Relaxed structures: YGaSe2

In YGaSe2, every Y atom was replaced by La or Lu. Each began in the structure of YGaSe2, and the atoms and the lattice relaxed within its symmetry.

YGaSe2 (R-3m), relaxed in PBEsol (VASP):
{"group": "R-3m", "cell": {"a": 4.038, "c": 21.375}, "sites": [["Ga", "3b", 0, 0, 0.5], ["Se", "6c", 0, 0, 0.2568], ["Y", "3a", 0, 0, 0]]}

YGaSe2 (R-3m), relaxed in LDA (Quantum ESPRESSO):
{"group": "R-3m", "cell": {"a": 3.99, "c": 21.106}, "sites": [["Ga", "3b", 0, 0, 0.5], ["Se", "6c", 0, 0, 0.256], ["Y", "3a", 0, 0, 0]]}

YGaSe2 (R-3m), relaxed in WC (SIESTA):
{"group": "R-3m", "cell": {"a": 4.059, "c": 21.561}, "sites": [["Ga", "3b", 0, 0, 0.5], ["Se", "6c", 0, 0, 0.2579], ["Y", "3a", 0, 0, 0]]}

LaGaSe2 (R-3m), relaxed in PBEsol (VASP):
{"group": "R-3m", "cell": {"a": 4.286, "c": 21.233}, "sites": [["Ga", "3b", 0, 0, 0.5], ["La", "3a", 0, 0, 0], ["Se", "6c", 0, 0, 0.2547]]}

LaGaSe2 (R-3m), relaxed in r2SCAN (VASP):
{"group": "R-3m", "cell": {"a": 4.365, "c": 21.565}, "sites": [["Ga", "3b", 0, 0, 0.5], ["La", "3a", 0, 0, 0], ["Se", "6c", 0, 0, 0.2562]]}

LaGaSe2 (R-3m), relaxed in LDA (Quantum ESPRESSO):
{"group": "R-3m", "cell": {"a": 4.242, "c": 20.99}, "sites": [["Ga", "3b", 0, 0, 0.5], ["La", "3a", 0, 0, 0], ["Se", "6c", 0, 0, 0.2538]]}

LaGaSe2 (R-3m), relaxed in WC (SIESTA):
{"group": "R-3m", "cell": {"a": 4.309, "c": 21.383}, "sites": [["Ga", "3b", 0, 0, 0.5], ["La", "3a", 0, 0, 0], ["Se", "6c", 0, 0, 0.2551]]}

LuGaSe2 (R-3m), relaxed in PBEsol (VASP):
{"group": "R-3m", "cell": {"a": 3.966, "c": 21.417}, "sites": [["Ga", "3b", 0, 0, 0.5], ["Lu", "3a", 0, 0, 0], ["Se", "6c", 0, 0, 0.2584]]}

LuGaSe2 (R-3m), relaxed in r2SCAN (VASP):
{"group": "R-3m", "cell": {"a": 4.037, "c": 21.733}, "sites": [["Ga", "3b", 0, 0, 0.5], ["Lu", "3a", 0, 0, 0], ["Se", "6c", 0, 0, 0.2603]]}

LuGaSe2 (R-3m), relaxed in WC (SIESTA):
{"group": "R-3m", "cell": {"a": 3.983, "c": 21.62}, "sites": [["Ga", "3b", 0, 0, 0.5], ["Lu", "3a", 0, 0, 0], ["Se", "6c", 0, 0, 0.2594]]}
